Relaxed structures: SrRuO3

Hydrostatic pressure was applied to SrRuO3. The atoms and the lattice relaxed at each pressure.

SrRuO3 (P63mc), unstable to distortion according to a learned potential, relaxed in PBEsol:
{"group": "P6_3mc", "cell": {"a": 5.507, "c": 5.082}, "sites": [["O", "6c", 0.1598, 0.3195, 0.3651], ["Ru", "2a", 0, 0, 0.1185], ["Sr", "2b", "1/3", "2/3", 0.9906]]}

SrRuO3 (P63mc), unstable to distortion according to a learned potential, relaxed in HSE06:
{"group": "P6_3mc", "cell": {"a": 5.584, "c": 5.05}, "sites": [["O", "6c", 0.157, 0.3139, 0.3637], ["Ru", "2a", 0, 0, 0.1172], ["Sr", "2b", "1/3", "2/3", 0.9959]]}

SrRuO3 (P63mc), at 5 GPa, relaxed in r2SCAN:
{"group": "P6_3mc", "cell": {"a": 5.425, "c": 5.01}, "sites": [["O", "6c", 0.1633, 0.3267, 0.3721], ["Ru", "2a", 0, 0, 0.1254], ["Sr", "2b", "1/3", "2/3", 0.9626]]}

SrRuO3 (P63mc), at 5 GPa, relaxed in PBEsol:
{"group": "P6_3mc", "cell": {"a": 5.374, "c": 5.018}, "sites": [["O", "6c", 0.1638, 0.3277, 0.3707], ["Ru", "2a", 0, 0, 0.1239], ["Sr", "2b", "1/3", "2/3", 0.9683]]}

SrRuO3 (P63mc), at 5 GPa, relaxed in HSE06:
{"group": "P6_3mc", "cell": {"a": 5.44, "c": 4.989}, "sites": [["O", "6c", 0.1612, 0.3224, 0.3697], ["Ru", "2a", 0, 0, 0.123], ["Sr", "2b", "1/3", "2/3", 0.9721]]}

SrRuO3 (P63mc), at 10 GPa, relaxed in r2SCAN:
{"group": "P6_3mc", "cell": {"a": 5.334, "c": 4.952}, "sites": [["O", "6c", 0.1663, 0.3325, 0.3771], ["Ru", "2a", 0, 0, 0.1297], ["Sr", "2b", "1/3", "2/3", 0.9433]]}

SrRuO3 (P63mc), at 10 GPa, relaxed in PBEsol:
{"group": "P6_3mc", "cell": {"a": 5.282, "c": 4.962}, "sites": [["O", "6c", 0.1668, 0.3337, 0.3753], ["Ru", "2a", 0, 0, 0.128], ["Sr", "2b", "1/3", "2/3", 0.9504]]}

SrRuO3 (P63mc), at 10 GPa, relaxed in HSE06:
{"group": "P6_3mc", "cell": {"a": 5.34, "c": 4.936}, "sites": [["O", "6c", 0.1643, 0.3285, 0.3745], ["Ru", "2a", 0, 0, 0.1273], ["Sr", "2b", "1/3", "2/3", 0.9535]]}

SrRuO3 (P63mc), at 15 GPa, relaxed in r2SCAN:
{"group": "P6_3mc", "cell": {"a": 5.264, "c": 4.899}, "sites": [["O", "6c", 0.1687, 0.3373, 0.3827], ["Ru", "2a", 0, 0, 0.1343], ["Sr", "2b", "1/3", "2/3", 0.9218]]}

SrRuO3 (P63mc), at 15 GPa, relaxed in PBEsol:
{"group": "P6_3mc", "cell": {"a": 5.212, "c": 4.91}, "sites": [["O", "6c", 0.1693, 0.3386, 0.38], ["Ru", "2a", 0, 0, 0.1321], ["Sr", "2b", "1/3", "2/3", 0.9322]]}

SrRuO3 (P63mc), at 15 GPa, relaxed in HSE06:
{"group": "P6_3mc", "cell": {"a": 5.265, "c": 4.888}, "sites": [["O", "6c", 0.1667, 0.3334, 0.3791], ["Ru", "2a", 0, 0, 0.1313], ["Sr", "2b", "1/3", "2/3", 0.9358]]}

SrRuO3 (P63mc), at 20 GPa, relaxed in r2SCAN:
{"group": "P6_3mc", "cell": {"a": 5.208, "c": 4.854}, "sites": [["O", "6c", 0.1706, 0.3411, 0.3908], ["Ru", "2a", 0, 0, 0.1408], ["Sr", "2b", "1/3", "2/3", 0.891]]}

SrRuO3 (P63mc), at 20 GPa, relaxed in HSE06:
{"group": "P6_3mc", "cell": {"a": 5.202, "c": 4.838}, "sites": [["O", "6c", 0.169, 0.3379, 0.3907], ["Ru", "2a", 0, 0, 0.1407], ["Sr", "2b", "1/3", "2/3", 0.8916]]}
